Computed properties of MgZn2STeSe (C2)

MgZn2STeSe was derived from MgZn2SSe2 (Imm2; itself made from ZnSe by substitution) by replacing 50% of the Se by Te in an ordered pattern.

r2SCAN: meta-GGA DFT (our DFT code), gave the structure
HSE06: hybrid DFT (our DFT code), at the r2SCAN geometry
PBEsol: plane-wave DFT (our DFT code), relaxed for itself

Computing times, on virtual CPUs of a shared AMD EPYC server
Method | k-points | One run
r2SCAN (our DFT code) | 5×5×5 | 2.9 min on 1 CPU
PBEsol (our DFT code) | 5×5×5 | 97 s on 1 CPU
r2SCAN+D3(BJ) (GPAW) | 5×5×5 | not given
MGGAC (VASP) | 5×5×5 | not given
HISS (our DFT code) | 3×3×3 | 65 s on 2 CPUs
HSE06 (our DFT code) | 3×3×3 | 64 s on 2 CPUs
One run is the wall time to compute the 12-atom cell from scratch, at fixed geometry with those k-points, plus any analysis of its bands, orbitals and charges, which differs between methods.

Spin-orbit coupling is left out of the properties listed below, though the crystal holds Te. The formation energy's elemental references include the S8 molecule.

The crystal is monoclinic, C2 (No. 5), with a = 5.826 Å, b = 17.416 Å, c = 5.830 Å, β = 90.4°. Its sites are Mg 4c (0.239, 0.4279, 0.733); S 2a (0, 0.5033, 0), 2b (0, 0.0066, 1/2); Zn 4c (0.229, 0.2473, 0.249), 4c (0.258, 0.5769, 0.235); Se 2a (0, 0.1613, 0), 2b (0, 0.3311, 1/2); Te 2b (0, 0.6611, 1/2), 2a (0, 0.8326, 0).

Property | r2SCAN | HSE06 | PBEsol
Band gap (eV) | 1.99 | 2.45 | 1.37
Formation energy (eV/atom) | −0.966 | n/a | −0.775
Volume per atom (Å³) | 24.65 | n/a | 24.25
Mean static permittivity | 8.9 | n/a | 9.6
Bulk modulus (GPa) | n/a | n/a | 56
Harmonic-mean electron mass (m_e) | 0.170 | n/a | 0.135

In r2SCAN the gap is direct in this ordered cell; the valence edge is mainly Te p and Se p.

At 0 K, r2SCAN finds no imaginary vibration at the zone centre. Its r2SCAN energy of mixing from MgZn2SSe2 and MgZn2STe2 in the Imm2 structure is +8 meV/atom.